Relaxed structures: Ge2SSe

The amount of Al in a sheet of Ge2SSe was varied, by putting it in place of one Ge atom (next to 2 S and 1 Se) in cells of 32, 16 and 8 atoms. In each cell the atoms and the in-plane lattice relaxed.

Al substituting for Ge (next to 2 S and 1 Se) in a sheet of Ge2SSe, 6.25% Al, relaxed in PBEsol (GPAW):
32
Lattice="8.1586 7.6481 0 -8.1875 7.6807 0 0 0 15.7189" pbc="T T F"
S -1.25 4.065 6.167
Ge 4.734 10.373 6.435
Ge 0.498 6.757 6.533
S 2.131 8.678 6.618
Ge 4.515 6.659 6.691
S 6.208 8.465 6.748
S -6.363 8.818 6.732
Ge -3.744 10.503 6.731
Ge 0.416 10.584 6.667
S -2.039 12.432 6.734
S 2.009 12.521 6.698
Ge 0.282 14.339 6.726
S 2.092 4.749 6.765
S -2.067 8.608 6.751
Ge -3.465 6.564 6.928
Al 0.56 3.028 7.068
Ge -1.791 4.915 8.394
Se 4.244 10.632 8.917
Se 0.094 6.72 8.987
Ge 2.385 8.725 8.961
Ge 2.327 12.488 9.032
Ge -1.733 8.609 9.082
Ge 6.401 8.629 9.133
Ge -6.089 8.767 9.122
Ge -1.802 12.425 9.088
Ge 2.355 4.827 9.164
Se 4.126 6.724 9.176
Se -4.267 6.909 9.214
Se -4.086 10.543 9.209
Se 0.043 10.541 9.151
Se 0.005 14.351 9.217
Se -0.045 2.951 9.383

Al substituting for Ge (next to 2 S and 1 Se) in a sheet of Ge2SSe, 12.5% Al, spin-polarized, relaxed in PBEsol (GPAW):
16
Lattice="4.024 7.6583 0 -8.0481 0 0 0 0 15.7189" pbc="T T F"
S -1.507 1.193 6.639
Ge -3.438 2.872 6.596
S -1.507 4.551 6.639
Ge 0.315 6.459 6.6
Ge -3.709 6.943 6.6
S -6.193 1.166 6.652
S 1.855 4.578 6.652
Al 0.207 2.872 7.053
Ge -5.823 0.977 9.01
Ge -1.735 0.98 9.033
Se -3.901 2.872 9.048
Ge -1.735 4.764 9.033
Ge 2.225 4.767 9.01
Se -3.919 6.69 9.082
Se 0.105 6.712 9.082
Se 0.115 2.872 9.503

Al substituting for Ge (next to 2 S and 1 Se) in a sheet of Ge2SSe, 25% Al, spin-polarized, relaxed in PBEsol (GPAW):
8
Lattice="3.9999 3.8357 0 -3.9999 3.8357 0 0 0 15.7189" pbc="T T F"
S -1.933 4.819 6.645
S 2.067 4.77 6.645
Ge 0.357 6.712 6.658
Al 0.593 2.877 6.796
Ge -1.75 4.787 9.025
Ge 2.25 4.802 9.025
Se 0.107 6.712 9.136
Se 0.073 2.877 9.187
